Relaxed structures: LiCrO2

In LiCrO2, the spins of the Cr atoms were started parallel, alternating in sign from one plane of Cr to the next, or absent. The atoms, the lattice and the sizes of the moments relaxed in each state.

LiCrO2 (R-3m), spins ferromagnetic, relaxed in PBEsol (Quantum ESPRESSO):
{"group": "R-3m", "cell": {"a": 2.914, "c": 14.182}, "sites": [["Cr", "3b", 0, 0, 0.5], ["Li", "3a", 0, 0, 0], ["O", "6c", 0, 0, 0.2414]]}

LiCrO2 (R-3m), spins alternating (0001) planes, relaxed in PBEsol (Quantum ESPRESSO):
{"group": "R-3m", "cell": {"a": 2.914, "c": 14.17}, "sites": [["Cr", "3b", 0, 0, 0.5], ["Li", "3a", 0, 0, 0], ["O", "6c", 0, 0, 0.2414]]}

LiCrO2 (started in R-3m), spins alternating (11-20) planes, relaxed in PBEsol (Quantum ESPRESSO):
{"group": "C2/m", "cell": {"a": 4.853, "b": 2.906, "c": 5.079, "beta": 108.72}, "sites": [["Cr", "2d", 0, 0.5, 0.5], ["Li", "2a", 0, 0, 0], ["O", "4i", 0.2374, 0, 0.7294]]}

LiCrO2 (started in R-3m), spins alternating (10-11) planes, relaxed in PBEsol (Quantum ESPRESSO):
{"group": "C2/m", "cell": {"a": 4.853, "b": 2.906, "c": 5.078, "beta": 108.73}, "sites": [["Cr", "2d", 0, 0.5, 0.5], ["Li", "2a", 0, 0, 0], ["O", "4i", 0.2375, 0, 0.7294]]}

LiCrO2 (R-3m), no spin, relaxed in PBEsol (Quantum ESPRESSO):
{"group": "R-3m", "cell": {"a": 2.694, "c": 14.957}, "sites": [["Cr", "3b", 0, 0, 0.5], ["Li", "3a", 0, 0, 0], ["O", "6c", 0, 0, 0.2468]]}
